Crystal record: Pb3Sn2S7 (I4/mmm)

This crystal was derived from Pb3Zr2Te7 (I4/mmm; itself made from Ba3Zr2S7 by substitution) by replacing Te by S, then replacing Zr by Sn.

How was it computed?
PBEsol: plane-wave DFT, gave the structure
PET-OMat-S: machine-learned potential, relaxed for itself

Computing times, on virtual CPUs of a shared Intel Xeon (Granite Rapids) server
Method | k-points | One run
PBEsol | 6×6×6 | 1.9 min on 1 CPU
r2SCAN | 6×6×6 | 70 s on 1 CPU
PET-OMat-S | n/a | under 1 s on 1 CPU
One run is the wall time to compute the 12-atom cell from scratch, at fixed geometry with those k-points, plus any analysis of its bands, orbitals and charges, which differs between methods.

A machine-learned potential finds that this structure, once disturbed, distorts and gains at least 151 meV per atom. The density of states is a broadened average over interpolated bands, and can be 20% or more from the value at the Fermi level itself. The orbitals' densities at the program's own Fermi level add up to more than the PBEsol density of states. Two such values in three are over 10% too low, and some by half. The formation energy's elemental references include the S8 molecule.

Where are the atoms?
The crystal is tetragonal, I4/mmm (No. 139), with a = 4.935 Å, c = 23.796 Å. Its sites are Sn 4e (0, 0, 0.3902); S 8g (0, 1/2, 0.0894), 2b (0, 0, 1/2), 4e (0, 0, 0.2893); Pb 4e (0, 0, 0.1718), 2a (0, 0, 0).

What does the calculation predict?
Formation energy (eV/atom): PBEsol gives −0.250, PET-OMat-S gives −0.216
Volume per atom (Å³): PBEsol gives 24.15, PET-OMat-S gives 25.32
Density of states within 0.4 eV of E_F (states/eV per atom): PBEsol gives 0.19

It has no band gap in PBEsol, and the states at the Fermi level are mainly S p.

What is known of its stability?
At 0 K, PET-OMat-S finds it unstable, with imaginary vibration at the zone centre (down to 109i cm⁻¹).